Relaxed structures: ScAl3

One point defect at a time was put into ScAl3: Sc vacancy; N interstitial. The perfect cell has 32 atoms. Its lattice was held, and the atoms relaxed.

ScAl3 (Pm-3m), relaxed in LDA (CP2K):
{"group": "Pm-3m", "cell": {"a": 4.021}, "sites": [["Al", "3c", 0, 0.5, 0.5], ["Sc", "1a", 0, 0, 0]]}

A neutral N interstitial in ScAl3 (Pm-3m), 32-atom cell, relaxed in r2SCAN (our DFT code):
{"group": "P4/mmm", "cell": {"a": 8.173, "c": 8.173}, "sites": [["Al", "4l", 0, 0.2545, 0], ["Al", "4m", 0, 0.2471, 0.5], ["Al", "4n", 0.2489, 0.5, 0], ["Al", "4o", 0.2523, 0.5, 0.5], ["Al", "8r", 0.2518, 0.2518, 0.2492], ["N", "1b", 0, 0, 0.5], ["Sc", "2g", 0, 0, 0.2351], ["Sc", "2h", 0.5, 0.5, 0.2509], ["Sc", "4i", 0, 0.5, 0.2522]]}

A neutral N interstitial in ScAl3 (Pm-3m), 32-atom cell, relaxed in PBEsol (our DFT code):
{"group": "P4/mmm", "cell": {"a": 8.144, "c": 8.144}, "sites": [["Al", "4l", 0, 0.2542, 0], ["Al", "4m", 0, 0.2487, 0.5], ["Al", "4n", 0.2489, 0.5, 0], ["Al", "4o", 0.2525, 0.5, 0.5], ["Al", "8r", 0.2517, 0.2517, 0.2492], ["N", "1b", 0, 0, 0.5], ["Sc", "2g", 0, 0, 0.2362], ["Sc", "2h", 0.5, 0.5, 0.2508], ["Sc", "4i", 0, 0.5, 0.2522]]}

A neutral N interstitial in ScAl3 (Pm-3m), 32-atom cell, relaxed in LDA (CP2K):
{"group": "P4/mmm", "cell": {"a": 8.043, "c": 8.043}, "sites": [["Al", "4l", 0, 0.2545, 0], ["Al", "4m", 0, 0.2489, 0.5], ["Al", "4n", 0.2489, 0.5, 0], ["Al", "4o", 0.2528, 0.5, 0.5], ["Al", "8r", 0.2518, 0.2518, 0.2492], ["N", "1b", 0, 0, 0.5], ["Sc", "2g", 0, 0, 0.2358], ["Sc", "2h", 0.5, 0.5, 0.2508], ["Sc", "4i", 0, 0.5, 0.2525]]}
